Relaxed structures: CaPdAuAg

In CaPdAuAg, every Ca atom was replaced by Sr or Y. Each began in the structure of CaPdAuAg, and the atoms and the lattice relaxed within its symmetry.

CaPdAuAg (I-4m2), relaxed in r2SCAN+SOC:
{"group": "I-4m2", "cell": {"a": 4.224, "c": 8.351}, "sites": [["Ag", "2b", 0, 0, 0.5], ["Au", "2c", 0, 0.5, 0.25], ["Ca", "2a", 0, 0, 0], ["Pd", "2d", 0, 0.5, 0.75]]}

SrPdAuAg (I-4m2), unstable to distortion according to a learned potential, relaxed in PBEsol:
{"group": "I-4m2", "cell": {"a": 4.292, "c": 8.569}, "sites": [["Ag", "2b", 0, 0, 0.5], ["Au", "2c", 0, 0.5, 0.25], ["Pd", "2d", 0, 0.5, 0.75], ["Sr", "2a", 0, 0, 0]]}

SrPdAuAg (I-4m2), unstable to distortion according to a learned potential, relaxed in r2SCAN+SOC:
{"group": "I-4m2", "cell": {"a": 4.374, "c": 8.584}, "sites": [["Ag", "2b", 0, 0, 0.5], ["Au", "2c", 0, 0.5, 0.25], ["Pd", "2d", 0, 0.5, 0.75], ["Sr", "2a", 0, 0, 0]]}

YPdAuAg (I-4m2), relaxed in r2SCAN+SOC:
{"group": "I-4m2", "cell": {"a": 4.222, "c": 8.41}, "sites": [["Ag", "2b", 0, 0, 0.5], ["Au", "2c", 0, 0.5, 0.25], ["Pd", "2d", 0, 0.5, 0.75], ["Y", "2a", 0, 0, 0]]}

SrPdAuAg (I-4m2), held on the lattice of CaPdAuAg, relaxed in r2SCAN:
{"group": "I-4m2", "cell": {"a": 4.236, "c": 8.344}, "sites": [["Ag", "2b", 0, 0, 0.5], ["Au", "2c", 0, 0.5, 0.25], ["Pd", "2d", 0, 0.5, 0.75], ["Sr", "2a", 0, 0, 0]]}

SrPdAuAg (I-4m2), held on the lattice of CaPdAuAg, relaxed in PBEsol:
{"group": "I-4m2", "cell": {"a": 4.169, "c": 8.323}, "sites": [["Ag", "2b", 0, 0, 0.5], ["Au", "2c", 0, 0.5, 0.25], ["Pd", "2d", 0, 0.5, 0.75], ["Sr", "2a", 0, 0, 0]]}

SrPdAuAg (I-4m2), held on the lattice of CaPdAuAg, relaxed in r2SCAN+SOC:
{"group": "I-4m2", "cell": {"a": 4.224, "c": 8.351}, "sites": [["Ag", "2b", 0, 0, 0.5], ["Au", "2c", 0, 0.5, 0.25], ["Pd", "2d", 0, 0.5, 0.75], ["Sr", "2a", 0, 0, 0]]}
